Crystal record: GaAl4P4N (P1)

GaAl4P4N was built from GaAl4P5 (I-4; itself made from AlP by substitution) by replacing 20% of the P by N in an ordered pattern.

The geometry is from r2SCAN (our DFT code, 500 eV cutoff). Single-point runs followed with the hybrid HSE06 (our DFT code). Values from PBEsol (our DFT code) follow a separate relaxation.

Computing times, on virtual CPUs of a shared Intel Xeon server
Method | k-points | One run
r2SCAN (our DFT code) | 5×5×5 | 2.5 min on 1 CPU
PBEsol (our DFT code) | 5×5×5 | 88 s on 1 CPU
r2SCAN+D3(BJ) (our DFT code) | 5×5×5 | 78 s on 1 CPU
LMBJ (VASP) | 5×5×5 | not given
TPSSh (VASP) | 3×3×3 | not given
HSE06 (our DFT code) | 3×3×3 | 73 s on 1 CPU
One run is the wall time to compute the 10-atom cell from scratch, at fixed geometry with those k-points, plus any analysis of its bands, orbitals and charges, which differs between methods.

The formation energy's elemental references include orthorhombic P.

Property | r2SCAN | HSE06 | PBEsol
Band gap (eV) | 1.88 | 2.26 | 1.43
Formation energy (eV/atom) | −0.747 | n/a | −0.609
Volume per atom (Å³) | 18.01 | n/a | 17.92
Mean static permittivity | 10.6 | n/a | 11.8
Bulk modulus (GPa) | n/a | n/a | 101

In r2SCAN the gap is indirect; the valence edge is mainly P p.

At 0 K, r2SCAN finds no imaginary vibration at the zone centre. Its r2SCAN energy of mixing from GaAl4P5 and GaAl4N5 in the I-4 structure is +98 meV/atom.

The crystal is triclinic (P1). Its primitive cell in extended XYZ format, in Å:
10
Lattice="-1.0708 2.4002 -5.86 -1.0728 2.3916 5.8569 6.4179 -0.0058 -0.0011" pbc="T T T"
Al 4.422 1.741 3.28
Al 2.264 4.117 1.248
Al 2.145 0.95 -1.17
Al -0.308 2.979 -3.585
N 5.345 0.926 1.789
P 3.255 2.914 -0.546
P 2.177 2.392 2.854
P -0.033 4.292 0.668
P -0.059 1.412 -1.811
Ga 5.372 2.202 0.179